Zr6MoCu (Pmmm)

Zr6MoCu was built from Ti6MoCu (I4/mmm) by rearranging the Cu and Mo atoms into a pattern of space group Pmmm, then replacing Ti by Zr.

Method
The DFT code relaxed the cell in r2SCAN, with the DFT code's soft PAW datasets, plane waves to 500 eV, Gaussian smearing of 0.1 eV. A copy was also relaxed with the hybrid HSE06, PBEsol and the machine-learned potential MACE-MPA-0.

Computing times, on virtual CPUs of a shared AMD EPYC server
Method | k-points | One run
r2SCAN | 12×7×6 | 2 min on 1 CPU
PBEsol | 12×7×6 | 96 s on 1 CPU
r2SCAN+SOC | 12×7×6 | 81 s on 4 CPUs
HSE06 | 10×6×5 | 68 s on 8 CPUs
MACE-MPA-0 | n/a | under 1 s on 1 CPU
One run is the wall time to compute the 8-atom cell from scratch, at fixed geometry with those k-points, plus any analysis of its bands, orbitals and charges, which differs between methods.

HSE06 tends to make a metal's bands too wide and its moments too large, so a GGA is often nearer to measurement. The density of states is a broadened average over interpolated bands, and can be 20% or more from the value at the Fermi level itself.

Structure
The crystal is orthorhombic (Pmmm). Its primitive cell in extended XYZ format, in Å:
8
Lattice="2.3689 2.3689 0 -4.6185 4.6185 0 0 0 7.5242" pbc="T T T"
Zr 0 0 3.687
Zr -2.309 2.309 3.687
Zr -2.265 4.634 1.557
Zr 0.016 2.353 1.557
Zr -2.265 4.634 5.818
Zr 0.016 2.353 5.818
Cu 0 0 7.449
Mo -2.309 2.309 7.449

Properties
Property | r2SCAN | HSE06 | PBEsol | MACE-MPA-0
Formation energy (eV/atom) | −0.030 | 0.002 | −0.049 | −0.041
Volume per atom (Å³) | 20.58 | 20.62 | 19.78 | 20.67
Bulk modulus (GPa) | 106 | n/a | 113 | 102
Density of states at E_F (states/eV per atom) | 1.03 | 0.86 | 1.06 | n/a
Shear modulus (GPa) | 42 | n/a | 43 | 36
Debye temperature from elasticity (K) | 297 | n/a | 298 | 273
Highest phonon at Γ (cm⁻¹) | n/a | n/a | 204 | 146

It has no band gap in r2SCAN, and the states at the Fermi level are mainly Zr d. It has none in HSE06 either. The force field EAM has no result, as it relaxes the crystal to another structure.

Stability
At 0 K, PBEsol finds no imaginary vibration at the zone centre.